Relaxed structures from a DFT study of Er on Si's site in Si3N4 (P31c)

They can include metastable forms and reference structures, such as a clean host or a free molecule. Learned potentials proposed many of the starting structures, and made any amorphous part.

A periodic cell (ErN96Si71, charge -1), relaxed in r2SCAN:
168
Lattice="0 13.4278 0 11.6288 6.7139 0 -3.8763 6.7139 -11.2395" pbc="T T T"
Si 2.524 23.593 -11.236
N 5.308 13.393 -11.056
N -2.794 8.894 -11.042
N 1.258 11.332 -11.017
N -2.428 13.575 -10.954
N 1.208 15.569 -11.028
N -2.617 17.996 -11.023
N 4.915 18.161 -10.981
N 1.418 20.129 -11.02
N 5.065 22.283 -11.02
N 2.718 9.364 -9.701
N -1.658 11.13 -9.717
N 2.858 13.133 -9.711
N -1.142 16.063 -9.716
N 2.161 17.835 -9.702
N -1.028 19.834 -9.707
N 6.721 19.836 -9.713
N 6.066 24.543 -9.718
Si 1.326 12.317 -9.593
Si -1.62 12.876 -9.597
Si 6.128 12.859 -9.612
N 0.015 13.439 -9.582
N 7.774 13.392 -9.604
Si 0.322 15.139 -9.596
Si -2.551 18.998 -9.608
Si 5.155 19.05 -9.592
Si 2.238 19.573 -9.591
Si 4.178 21.867 -9.585
Si 8.066 15.096 -9.528
N 3.846 20.192 -9.538
N 6.617 15.894 -9.414
N 0.017 8.951 -8.756
N 7.746 22.375 -8.754
N 3.868 15.673 -8.714
Si -2.31 16.31 -8.46
Si -0.228 7.267 -8.425
Si 1.576 9.613 -8.43
Si -1.328 9.992 -8.446
Si 3.661 13.982 -8.425
Si 2.519 16.71 -8.426
Si 7.527 20.684 -8.439
Si 6.402 23.418 -8.438
Si 5.439 16.314 -8.333
N -2.555 8.794 -8.208
N 1.208 11.299 -8.21
N -2.46 13.438 -8.207
N 5.293 13.428 -8.208
N 1.243 15.547 -8.207
N -2.666 17.995 -8.218
N 5.079 18.022 -8.189
N 1.409 20.158 -8.201
N 5.12 22.271 -8.205
N -1.022 7.01 -6.886
N 2.18 9.027 -6.9
N -1.163 10.804 -6.91
N 6.59 10.808 -6.904
N 2.842 13.725 -6.897
N -1.69 15.736 -6.939
N 2.708 17.529 -6.891
N 6.717 20.442 -6.909
Si 2.238 7.292 -6.782
Si 0.306 11.728 -6.79
Si 8.059 11.731 -6.802
N -0.007 13.429 -6.781
N 7.744 13.432 -6.799
Si -1.639 14.005 -6.794
Si 6.105 14 -6.776
Si 1.315 14.549 -6.787
Si 9.078 14.535 -6.783
N 5.967 15.723 -6.78
Si 4.181 18.445 -6.778
N 3.869 20.147 -6.764
Si 5.189 21.264 -6.791
N 0.011 17.911 -5.968
N 3.867 11.185 -5.937
N 7.734 17.877 -5.926
Si -1.346 16.885 -5.695
Si -0.217 6.158 -5.613
Si 2.517 10.154 -5.627
Si 5.441 10.536 -5.628
Si 3.643 12.87 -5.616
Si 6.373 16.856 -5.572
Si 1.568 17.244 -5.619
Si 9.315 17.221 -5.643
Si 7.51 19.57 -5.638
N 1.418 6.697 -5.389
N 5.079 8.848 -5.407
N 1.239 11.316 -5.407
N 9.002 11.321 -5.426
N 5.292 13.374 -5.395
N 8.948 15.541 -5.404
N 1.21 15.556 -5.401
N 5.095 18.015 -5.386
N 9.157 20.098 -5.424
N -1.18 16.048 -4.207
N -1.024 6.384 -4.074
N 2.714 9.325 -4.106
N 6.054 11.101 -4.093
N 2.829 13.119 -4.085
N 2.168 17.823 -4.079
N 9.983 17.773 -4.139
N 6.681 19.825 -4.125
Si 2.233 6.13 -3.963
N 3.858 6.707 -3.969
Si 4.181 8.404 -3.988
Si 1.295 12.305 -3.978
Si 9.071 12.277 -3.971
Si 6.112 12.833 -3.969
N -0.039 13.418 -3.975
N 7.75 13.404 -3.98
Si 0.273 15.128 -3.989
Si 8.06 15.111 -3.973
N 6.596 16.041 -4.05
Si 5.168 19.014 -3.983
Si 9.971 19.497 -4.018
N 7.694 8.892 -3.227
N 0.01 8.935 -3.139
N 3.874 15.66 -3.148
Si 9.271 9.527 -2.958
Si 7.506 7.202 -2.84
Si -0.22 7.255 -2.798
Si 1.578 9.591 -2.829
Si 6.385 9.954 -2.836
Si 3.635 13.982 -2.809
Si 5.437 16.319 -2.799
Si 2.52 16.683 -2.814
Si 10.286 16.678 -2.831
N 1.429 6.742 -2.574
N 5.095 8.816 -2.596
N 8.946 11.232 -2.595
N 1.212 11.272 -2.607
N 5.278 13.447 -2.59
N 1.231 15.529 -2.61
N 8.997 15.541 -2.602
N 5.095 18.009 -2.593
N 9.06 19.897 -2.634
N 9.961 8.723 -1.681
N 2.788 4.028 -1.275
N 6.716 7.018 -1.287
Si 9.972 7.116 -1.305
N 2.216 9.041 -1.303
N 6.568 10.792 -1.314
N 2.828 13.76 -1.264
N 10.598 13.784 -1.268
N 6.032 15.753 -1.262
N 10.478 17.489 -1.288
Si 4.206 5.006 -1.169
N 3.877 6.705 -1.159
Si 2.258 7.314 -1.154
Si 5.188 7.834 -1.171
Si 0.332 11.677 -1.17
Si 8.018 11.748 -1.177
N 0.004 13.354 -1.181
N 7.725 13.463 -1.22
Si 6.104 14.022 -1.172
Si 1.264 14.546 -1.171
Si 9.055 14.561 -1.169
N 0.227 4.699 -0.481
N 3.881 11.204 -0.325
N 7.753 17.904 -0.319
Er 10.317 10.027 -0.113
Si 1.602 3.868 -0.022
Si 7.532 6.165 -0.009
Si 2.548 10.151 -0.015
Si 5.45 10.544 -0.009
Si 3.651 12.888 -0.002
Si 11.46 12.96 -0.001
Si 9.324 17.249 -0.008

A periodic cell (ErN96Si71, charge +1), relaxed in r2SCAN:
168
Lattice="0 13.4278 0 11.6288 6.7139 0 -3.8763 6.7139 -11.2395" pbc="T T T"
Si -2.186 10.558 -11.223
N -2.767 8.947 -11.067
N -2.411 13.087 -11.117
N 5.33 18.298 -11.126
N 1.278 11.341 -11.032
N 5.271 13.504 -11.035
N 1.25 15.561 -11.016
Er 4.752 15.984 -11
N -2.617 18.013 -11.036
N 1.404 20.095 -11.027
N 5.062 22.283 -11.035
N 2.713 9.343 -9.712
N -1.577 11.059 -9.678
N 2.854 13.131 -9.711
N -1.16 16.026 -9.731
N 2.256 17.807 -9.728
N -1.034 19.824 -9.721
N 6.646 19.871 -9.676
N 6.057 24.564 -9.73
Si 1.317 12.303 -9.597
Si -1.613 12.776 -9.583
Si 6.129 12.874 -9.605
N -0.003 13.425 -9.606
N 7.751 13.45 -9.635
Si 0.313 15.119 -9.604
Si 7.98 15.193 -9.623
N 6.477 15.962 -9.593
Si -2.575 19.029 -9.621
Si 2.228 19.564 -9.6
N 3.836 20.16 -9.576
Si 4.178 21.856 -9.599
Si 5.147 19.057 -9.516
N 7.742 22.386 -8.776
N 0.017 8.918 -8.737
N 3.887 15.655 -8.748
Si -2.315 16.319 -8.462
Si 7.528 20.701 -8.461
Si -0.228 7.239 -8.436
Si 1.573 9.6 -8.431
Si -1.332 9.938 -8.415
Si 3.654 13.938 -8.401
Si 2.51 16.695 -8.404
Si 6.393 23.425 -8.446
N -2.462 13.44 -8.252
Si 5.499 16.311 -8.29
N -2.642 8.819 -8.242
N 1.216 11.288 -8.215
N 5.291 13.425 -8.199
N 1.244 15.532 -8.217
N -2.683 18.005 -8.243
N 5.045 17.989 -8.189
N 1.408 20.122 -8.209
N 5.114 22.266 -8.22
N -1.046 7.005 -6.914
N 2.19 9.017 -6.905
N -1.156 10.782 -6.901
N 6.584 10.803 -6.907
N 2.842 13.723 -6.888
N -1.694 15.733 -6.94
N 2.712 17.506 -6.888
N 6.727 20.452 -6.918
Si 2.24 7.285 -6.797
Si 0.31 11.709 -6.791
Si 8.057 11.719 -6.815
N -0.008 13.413 -6.8
N 7.739 13.416 -6.803
Si -1.638 13.999 -6.818
Si 6.112 13.977 -6.765
Si 1.305 14.535 -6.789
Si 9.051 14.539 -6.82
N 6.017 15.714 -6.783
Si 4.167 18.444 -6.758
N 3.874 20.143 -6.784
Si 5.195 21.269 -6.794
N 0.002 17.898 -5.964
N 3.872 11.173 -5.918
N 7.741 17.891 -5.931
Si -1.349 16.862 -5.668
Si -0.226 6.156 -5.643
Si 2.52 10.136 -5.617
Si 5.451 10.534 -5.616
Si 3.641 12.855 -5.605
Si 6.394 16.87 -5.566
Si 1.559 17.238 -5.616
Si 9.319 17.226 -5.641
Si 7.524 19.586 -5.644
N 1.417 6.681 -5.42
N 5.087 8.846 -5.402
N 1.245 11.3 -5.409
N 8.998 11.304 -5.444
N 5.286 13.374 -5.391
N 1.21 15.55 -5.415
N 8.94 15.545 -5.428
N 5.111 18.027 -5.392
N 9.171 20.103 -5.438
N -1.153 16.037 -4.153
N -1.035 6.399 -4.116
N 2.707 9.31 -4.085
N 6.074 11.108 -4.072
N 2.831 13.109 -4.082
N 6.593 16.043 -4.061
N 2.189 17.82 -4.096
N 9.974 17.793 -4.132
N 6.708 19.842 -4.115
Si 2.237 6.127 -3.998
N 3.867 6.714 -3.974
Si 4.189 8.414 -3.98
Si 1.308 12.281 -3.978
Si 9.066 12.302 -4.033
Si 6.114 12.843 -3.969
N -0.009 13.409 -3.984
N 7.745 13.422 -3.989
Si 0.308 15.115 -3.998
Si 8.057 15.124 -4
Si 5.187 19.028 -3.984
Si 9.998 19.518 -4.03
N 7.767 8.923 -3.194
N 3.885 15.655 -3.162
N -0.021 8.915 -3.095
Si 7.55 7.237 -2.853
Si 9.35 9.579 -2.872
Si -0.252 7.226 -2.807
Si 1.558 9.554 -2.806
Si 6.447 9.958 -2.836
Si 3.632 13.98 -2.816
Si 5.442 16.32 -2.81
Si 2.539 16.683 -2.829
Si 10.277 16.699 -2.829
N 8.963 11.284 -2.651
N 1.4 6.713 -2.621
N 5.13 8.847 -2.592
N 1.214 11.25 -2.6
N 5.27 13.43 -2.587
N 1.245 15.541 -2.62
N 8.963 15.59 -2.619
N 5.12 18.014 -2.603
N 9.136 20.01 -2.637
N 9.917 8.893 -1.433
N 2.814 4.022 -1.288
N 6.769 7.087 -1.268
Si 10.025 7.217 -1.298
N 2.166 8.962 -1.258
Si 8.124 11.829 -1.252
N 10.461 13.691 -1.334
N 2.828 13.761 -1.271
N 6.027 15.752 -1.266
N 10.471 17.521 -1.291
Si 4.227 5.006 -1.186
N 3.899 6.709 -1.191
Si 2.237 7.213 -1.206
Si 5.192 7.844 -1.184
N 6.739 10.714 -1.211
Si 0.331 11.7 -1.181
N 0.019 13.393 -1.187
N 7.691 13.478 -1.211
Si 6.067 14.024 -1.171
Si 1.28 14.586 -1.173
Si 8.996 14.607 -1.216
N 0.62 5.174 -0.267
N 3.882 11.176 -0.34
N 7.764 17.905 -0.331
Si 10.734 12.575 -0.055
Si 7.521 6.14 -0.011
Si 2.522 10.128 -0.019
Si 5.447 10.543 -0.007
Si 3.629 12.874 -0.015
Si 6.405 16.872 -0.001
Si 9.333 17.245 -0.015

A periodic cell (ErN96Si71, atomic moments summing to 0.7 μB), relaxed in r2SCAN:
168
Lattice="0 13.4278 0 11.6288 6.7139 0 -3.8763 6.7139 -11.2395" pbc="T T T"
Si 2.524 23.578 -11.228
N -2.707 8.851 -11.02
N 1.264 11.331 -11.02
N -2.47 13.433 -11.021
N 5.281 13.46 -11.029
N 1.248 15.563 -11.009
Er 4.722 15.959 -10.984
N -2.619 18.009 -11.025
N 5.077 18.119 -11.029
N 1.432 20.098 -11.02
N 5.077 22.276 -11.015
N 2.716 9.337 -9.7
N -1.693 11.106 -9.722
N 2.855 13.132 -9.702
N -1.145 16.047 -9.718
N 2.208 17.81 -9.705
N -1.022 19.825 -9.71
N 6.731 19.829 -9.699
N 6.06 24.551 -9.717
Si 1.314 12.308 -9.591
Si -1.641 12.838 -9.611
Si 6.131 12.86 -9.591
N -0.004 13.426 -9.597
N 7.755 13.422 -9.613
Si 0.318 15.124 -9.594
Si 7.981 15.16 -9.609
N 6.48 15.913 -9.576
Si -2.562 19.021 -9.61
Si 5.205 19.001 -9.606
Si 2.264 19.563 -9.591
N 3.882 20.149 -9.561
Si 4.187 21.841 -9.586
N -0.005 8.948 -8.753
N 7.751 22.382 -8.751
N 3.886 15.667 -8.728
Si -1.37 9.974 -8.45
Si -0.224 7.26 -8.434
Si 1.563 9.6 -8.431
Si 3.656 13.949 -8.391
Si -2.304 16.317 -8.447
Si 2.507 16.706 -8.395
Si 7.533 20.692 -8.435
Si 6.401 23.42 -8.434
Si 5.509 16.329 -8.291
N -2.649 8.825 -8.229
N 1.208 11.29 -8.212
N -2.454 13.448 -8.224
N 5.288 13.417 -8.187
N 1.247 15.532 -8.204
N -2.671 18.003 -8.227
N 5.096 18.012 -8.175
N 1.419 20.155 -8.214
N 5.123 22.264 -8.208
N -1.035 7.02 -6.904
N 2.18 9.025 -6.901
N -1.168 10.796 -6.916
N 6.592 10.807 -6.899
N 2.843 13.728 -6.877
N -1.685 15.738 -6.92
N 2.72 17.518 -6.878
N 6.725 20.447 -6.902
Si 2.241 7.291 -6.788
Si 0.303 11.714 -6.79
Si 8.067 11.724 -6.802
N -0.005 13.418 -6.787
N 7.746 13.421 -6.795
Si -1.634 14.004 -6.802
Si 6.117 13.984 -6.762
Si 1.307 14.542 -6.775
Si 9.058 14.549 -6.809
N 6.019 15.72 -6.774
Si 4.19 18.451 -6.768
N 3.873 20.149 -6.768
Si 5.195 21.265 -6.788
N 0.006 17.907 -5.952
N 3.875 11.181 -5.926
N 7.742 17.892 -5.918
Si -0.223 6.165 -5.629
Si 2.523 10.147 -5.623
Si 5.452 10.536 -5.615
Si 3.65 12.862 -5.601
Si -1.345 16.87 -5.649
Si 6.394 16.87 -5.552
Si 1.566 17.249 -5.606
Si 9.32 17.228 -5.64
Si 7.521 19.584 -5.626
N 1.421 6.69 -5.403
N 5.092 8.848 -5.401
N 1.246 11.309 -5.409
N 9.007 11.316 -5.426
N 5.293 13.379 -5.385
N 8.945 15.549 -5.413
N 1.212 15.559 -5.4
N 5.109 18.026 -5.378
N 9.169 20.106 -5.423
N -1.027 6.406 -4.096
N 2.721 9.324 -4.095
N 6.068 11.108 -4.076
N 2.839 13.115 -4.078
N -1.152 16.049 -4.132
N 2.18 17.825 -4.076
N 9.975 17.79 -4.128
N 6.707 19.837 -4.096
Si 2.239 6.133 -3.976
N 3.869 6.715 -3.965
Si 4.194 8.413 -3.981
Si 1.307 12.297 -3.98
Si 9.069 12.301 -3.998
Si 6.121 12.841 -3.961
N -0.015 13.417 -3.982
N 7.748 13.423 -3.985
Si 0.305 15.122 -3.981
Si 8.066 15.123 -3.978
N 6.6 16.052 -4.038
Si 5.182 19.024 -3.968
Si 9.995 19.515 -4.018
N 7.765 8.926 -3.177
N 0.008 8.938 -3.129
N 3.876 15.664 -3.124
Si 7.551 7.24 -2.837
Si -0.226 7.254 -2.81
Si 1.578 9.586 -2.82
Si 9.354 9.588 -2.838
Si 6.434 9.961 -2.829
Si 3.643 13.978 -2.803
Si 5.438 16.325 -2.789
Si 2.517 16.69 -2.803
Si 10.289 16.69 -2.827
N 1.423 6.739 -2.594
N 5.13 8.826 -2.593
N 1.215 11.27 -2.604
N 8.948 11.282 -2.628
N 5.288 13.442 -2.58
N 1.249 15.52 -2.601
N 8.997 15.555 -2.603
N 5.091 18.016 -2.579
N 9.128 19.988 -2.624
N 9.912 8.863 -1.422
N 2.745 4.059 -1.265
N 6.766 7.078 -1.253
Si 10.023 7.199 -1.286
N 2.204 9.022 -1.286
N 2.841 13.742 -1.267
N 10.582 13.767 -1.282
N 6.035 15.747 -1.256
N 10.476 17.503 -1.283
Si 4.189 5.006 -1.159
N 3.88 6.712 -1.159
Si 2.243 7.289 -1.169
Si 5.189 7.84 -1.172
N 6.684 10.723 -1.243
Si 0.332 11.688 -1.174
Si 8.124 11.792 -1.187
N 0.017 13.373 -1.182
N 7.736 13.47 -1.206
Si 6.109 14.016 -1.164
Si 1.289 14.551 -1.158
Si 9.059 14.574 -1.177
N 0.155 4.617 -0.541
N 3.887 11.189 -0.331
N 7.76 17.891 -0.319
Si 1.555 3.8 -0.01
Si 7.525 6.128 0
Si 2.535 10.149 -0.011
Si 5.447 10.549 -0.006
Si 3.654 12.879 -0.003
Si 11.364 12.888 -0.007
Si 9.335 17.236 -0.002

A periodic cell (ErN48Si35, charge +1), relaxed in HSE06:
84
Lattice="3.8763 -6.7139 5.6197 -7.7525 0 5.6197 -3.8763 -6.7139 -5.6197" pbc="T T T"
N -3.859 -6.674 -4.008
N -2.656 -8.841 -2.647
N -6.345 -6.702 -2.568
N -2.667 -4.528 -2.619
N -1.7 -11.245 -1.436
N -1.169 -6.438 -1.321
N -1.14 -2.615 -1.252
N -4.866 -9.406 -1.205
Si -3.485 -8.29 -1.246
N -3.925 -6.646 -1.207
N -8.793 -6.364 -1.249
Si -2.631 -5.51 -1.213
Si -5.546 -6.12 -1.143
N -5.611 -4.39 -1.145
Si -6.159 -9.577 -0.002
Si -0.887 -7.55 -0.044
Si -7.986 -7.266 0.002
Si -2.276 -2.88 0.024
N -2.409 -8.538 0.12
Si -5.199 -3.255 0.079
Er -3.031 -10.868 0.236
N -6.336 -6.772 0.222
N -2.686 -4.553 0.221
N -5.46 -9.038 1.515
N -8.773 -7.014 1.524
N -1.661 -2.268 1.548
Si 0.229 -11.64 1.617
N -1.276 -10.896 1.649
Si -10.308 -7.808 1.602
Si -5.511 -7.285 1.644
N -1.109 -6.959 1.569
N -5.019 -4.079 1.589
Si -1.61 -0.524 1.648
Si -2.598 -7.781 1.722
N -3.907 -6.676 1.68
Si -3.547 -4.985 1.666
N 0.033 -4.476 2.419
N -3.839 -11.188 2.488
N -7.744 -4.52 2.571
Si -5.204 -10.152 2.837
Si -7.993 -6.201 2.841
Si -0.186 -6.159 2.765
Si -6.18 -3.857 2.847
Si 1.614 -3.833 2.755
Si -9.071 -3.463 2.845
Si -1.279 -3.431 2.788
Si -4.105 -12.888 2.851
N -6.485 -11.295 3.016
Si -2.236 -10.526 2.951
N -2.657 -8.845 3.049
N 1.393 -6.836 2.978
N -6.347 -6.734 3.023
N -2.589 -4.554 3.036
N -6.521 -2.16 3.036
Si 2.277 -6.202 4.328
N -4.927 -9.393 4.358
N -3.828 -6.699 4.445
N -0.952 -6.317 4.364
Si -5.495 -6.206 4.423
Si -2.529 -5.561 4.444
N -5.561 -4.46 4.371
Si -6.47 -12.258 4.463
Si -3.52 -8.401 4.482
Si -7.408 -1.716 4.453
N 0.026 -8.941 5.34
N -3.845 -2.236 5.276
N -7.118 -8.233 5.378
Si -0.224 -7.274 5.628
Si -5.198 -3.284 5.591
Si -6.058 -9.575 5.654
N -6.265 -7.058 5.74
N -6.639 -11.181 5.798
N 1.407 -6.634 5.832
N -2.593 -4.56 5.848
N -6.459 -2.11 5.817
N -2.574 -8.782 5.855
N -5 -4.098 7.101
N -5.393 -9.09 7.169
N -1.018 -6.991 7.165
Si -2.545 -7.827 7.292
Si -5.465 -7.382 7.259
N -3.865 -6.703 7.27
Si -3.538 -5.007 7.254
N -3.851 -6.738 10.058

A periodic cell (ErN48Si35, net moment 1 μB), relaxed in HSE06:
84
Lattice="3.8763 -6.7139 5.6197 -7.7525 0 5.6197 -3.8763 -6.7139 -5.6197" pbc="T T T"
N -3.859 -6.699 -3.998
N -2.671 -8.847 -2.628
N -6.335 -6.707 -2.563
N -2.64 -4.558 -2.612
N -1.698 -11.27 -1.428
N -1.047 -6.36 -1.281
N -1.142 -2.622 -1.274
N -4.931 -9.391 -1.243
Si -3.492 -8.324 -1.19
N -3.883 -6.648 -1.209
N -8.776 -6.381 -1.247
Si -2.567 -5.535 -1.189
Si -5.509 -6.121 -1.145
N -5.608 -4.39 -1.144
Si -6.164 -9.568 0
Si -7.962 -7.257 0.014
Si -0.268 -7.245 -0.008
Si -2.276 -2.887 0.011
Si -5.206 -3.252 0.072
Er -3.059 -10.882 0.246
N -2.658 -8.709 0.202
N -6.309 -6.763 0.229
N -2.665 -4.559 0.228
N -5.527 -9.032 1.544
N -8.763 -7.014 1.536
N -1.024 -6.998 1.535
N -1.669 -2.281 1.537
Si 0.235 -11.675 1.636
Si -10.302 -7.821 1.627
Si -2.542 -7.831 1.625
N -5.002 -4.07 1.579
N -1.27 -10.932 1.669
Si -5.476 -7.28 1.659
N -3.862 -6.686 1.687
Si -3.538 -5 1.663
Si -1.608 -0.541 1.652
N 0.033 -4.479 2.443
N -3.844 -11.173 2.514
N -7.738 -4.473 2.502
Si -5.225 -10.142 2.848
Si -7.97 -6.156 2.818
Si -0.189 -6.164 2.789
Si -6.172 -3.825 2.821
Si 1.621 -3.825 2.781
Si -9.093 -3.439 2.799
Si -1.292 -3.435 2.789
Si -4.093 -12.882 2.857
N -6.479 -11.322 3.026
Si -2.231 -10.505 2.953
N 1.387 -6.848 2.993
N -6.319 -6.674 3.026
N -2.588 -4.574 3.036
N -6.526 -2.136 3.024
N -2.633 -8.818 3.057
Si 2.282 -6.22 4.329
N -5.543 -4.395 4.341
N -4.979 -9.354 4.366
N -0.965 -6.328 4.377
Si -6.456 -12.29 4.471
Si -3.537 -8.393 4.468
N -3.854 -6.69 4.474
Si -5.497 -6.127 4.453
Si -2.541 -5.564 4.454
Si -7.412 -1.724 4.451
N -7.576 -8.799 5.093
N 0.024 -8.947 5.331
N -3.847 -2.222 5.282
Si -6.174 -9.619 5.614
Si -0.218 -7.282 5.631
Si -5.198 -3.259 5.598
N -6.576 -11.276 5.843
N -6.341 -6.715 5.828
N 1.419 -6.669 5.83
N -6.469 -2.106 5.825
N -2.588 -8.779 5.853
N -2.608 -4.554 5.853
N -5.512 -9.051 7.121
N -4.996 -4.071 7.111
Si -5.506 -7.326 7.22
N -1.013 -6.988 7.167
Si -2.554 -7.809 7.283
N -3.88 -6.7 7.266
Si -3.548 -5.001 7.264
N -3.846 -6.753 10.057

A periodic cell (ErN48Si35, charge -1), relaxed in HSE06:
84
Lattice="3.8763 -6.7139 5.6197 -7.7525 0 5.6197 -3.8763 -6.7139 -5.6197" pbc="T T T"
N -3.843 -6.765 -3.969
N -2.672 -8.912 -2.575
N -6.348 -6.699 -2.571
N -2.544 -4.614 -2.583
N -5.056 -9.331 -1.308
N -1.02 -6.363 -1.257
N -1.146 -2.637 -1.269
Si -3.613 -8.372 -1.177
N -3.899 -6.652 -1.212
N -8.799 -6.374 -1.249
Si -5.529 -6.104 -1.148
Si -2.551 -5.573 -1.146
N -5.676 -4.382 -1.146
Er -1.316 -10.104 -0.094
Si -6.174 -9.584 -0.004
Si -7.976 -7.249 0.009
Si -0.166 -7.188 0.006
Si -5.237 -3.243 0.045
Si -2.307 -2.877 0.005
N -6.333 -6.738 0.237
N -2.684 -4.558 0.233
N -2.855 -8.693 0.258
N -5.593 -9.017 1.55
N -1.063 -7.02 1.507
N -1.686 -2.305 1.532
Si -2.612 -7.802 1.64
N -8.772 -7.03 1.553
N -5.017 -4.048 1.559
Si 0.325 -11.771 1.73
Si -10.289 -7.88 1.663
Si -5.518 -7.28 1.669
N -3.914 -6.659 1.708
Si -3.572 -4.987 1.665
Si -1.624 -0.562 1.651
N -1.132 -10.987 1.841
N -0.049 -4.529 2.416
N -3.874 -11.182 2.503
N -7.722 -4.478 2.485
Si 1.528 -3.899 2.671
Si -4.104 -12.857 2.831
Si -5.218 -10.153 2.812
Si -7.974 -6.155 2.832
Si -0.244 -6.222 2.798
Si -6.169 -3.814 2.804
Si -1.35 -3.453 2.792
Si -9.059 -3.437 2.801
Si -2.313 -10.537 2.909
N -6.504 -11.31 3.028
N -2.652 -8.825 3.042
N 1.306 -6.964 3.012
N -2.634 -4.59 3.043
N -6.541 -2.135 3.032
N -6.332 -6.677 3.057
N 2.215 -4.712 3.945
N -4.957 -9.381 4.349
Si 2.215 -6.317 4.332
N -5.533 -4.379 4.309
N -1.033 -6.398 4.352
Si -6.484 -12.304 4.456
Si -3.538 -8.402 4.46
N -3.872 -6.703 4.485
Si -5.494 -6.104 4.47
Si -2.559 -5.577 4.466
Si -7.42 -1.733 4.467
N -7.513 -8.736 5.166
N -0.004 -8.943 5.323
N -3.857 -2.205 5.271
Si -6.136 -9.575 5.598
Si -0.227 -7.257 5.632
Si -5.187 -3.249 5.563
N -6.673 -11.254 5.828
N 1.43 -6.747 5.824
N -2.664 -4.557 5.846
N -6.479 -2.129 5.838
N -2.614 -8.775 5.861
N -6.305 -6.566 5.907
N -5.477 -9.05 7.116
N -5.024 -4.059 7.061
Si -5.515 -7.314 7.244
N -1.03 -6.996 7.169
Si -2.566 -7.804 7.287
N -3.893 -6.693 7.299
Si -3.583 -4.989 7.269
N -3.873 -6.775 10.078

A periodic cell (ErN48Si35, net moment 1 μB), relaxed in HSE06:
84
Lattice="3.8763 -6.7139 5.6197 -7.7525 0 5.6197 -3.8763 -6.7139 -5.6197" pbc="T T T"
N -3.853 -6.758 -3.971
N -2.66 -8.911 -2.573
N -6.351 -6.703 -2.572
N -2.574 -4.602 -2.586
N -5.054 -9.339 -1.297
N -1.045 -6.35 -1.265
N -1.149 -2.634 -1.254
Si -3.61 -8.383 -1.175
N -3.91 -6.667 -1.208
N -8.805 -6.376 -1.249
Si -5.538 -6.113 -1.152
Si -2.59 -5.563 -1.152
N -5.655 -4.389 -1.181
Er -1.193 -10.025 -0.159
Si -6.179 -9.591 0
Si -7.987 -7.257 0.009
Si -0.25 -7.091 0.044
Si -5.235 -3.259 0.034
Si -2.314 -2.879 0.016
N -2.791 -8.679 0.241
N -6.346 -6.741 0.233
N -2.693 -4.563 0.235
N -5.585 -9.022 1.546
N -1.083 -6.997 1.539
N -1.69 -2.312 1.542
Si -2.627 -7.806 1.646
N -8.784 -7.028 1.552
N -5.031 -4.063 1.555
Si 0.307 -11.766 1.719
Si -10.299 -7.877 1.663
Si -5.526 -7.288 1.654
N -3.925 -6.667 1.703
Si -3.581 -4.992 1.665
Si -1.631 -0.572 1.655
N -1.148 -10.962 1.765
N -0.064 -4.528 2.415
N -3.879 -11.193 2.494
N -7.731 -4.485 2.495
Si 1.507 -3.902 2.685
Si -4.105 -12.865 2.83
Si -5.214 -10.164 2.8
Si -7.981 -6.158 2.82
Si -0.254 -6.205 2.831
Si -6.176 -3.817 2.804
Si -9.059 -3.45 2.837
Si -1.368 -3.455 2.801
Si -2.314 -10.546 2.876
N -6.526 -11.293 3.034
N -2.645 -8.835 3.032
N 1.312 -6.929 3.012
N -6.342 -6.692 3.047
N -2.649 -4.596 3.049
N -6.545 -2.141 3.04
N 2.161 -4.689 3.999
N -4.924 -9.398 4.343
N -5.552 -4.396 4.318
Si -6.482 -12.303 4.449
N -1.041 -6.404 4.368
Si 2.207 -6.301 4.366
Si -5.478 -6.114 4.42
Si -3.511 -8.409 4.454
N -3.872 -6.716 4.483
Si -2.563 -5.579 4.472
Si -7.423 -1.727 4.475
N -7.33 -8.582 5.201
N -0.009 -8.951 5.323
N -3.87 -2.22 5.292
Si -6.018 -9.602 5.633
Si -0.234 -7.27 5.644
Si -5.202 -3.264 5.577
N -6.668 -11.222 5.818
N 1.422 -6.771 5.83
N -2.674 -4.564 5.85
N -6.486 -2.134 5.845
N -2.611 -8.789 5.861
N -6.315 -6.64 5.877
N -5.057 -4.114 7.065
N -5.442 -9.055 7.15
N -1.035 -7.005 7.176
Si -2.56 -7.82 7.289
Si -5.492 -7.332 7.286
N -3.887 -6.703 7.299
Si -3.584 -4.998 7.267
N -3.879 -6.762 10.081
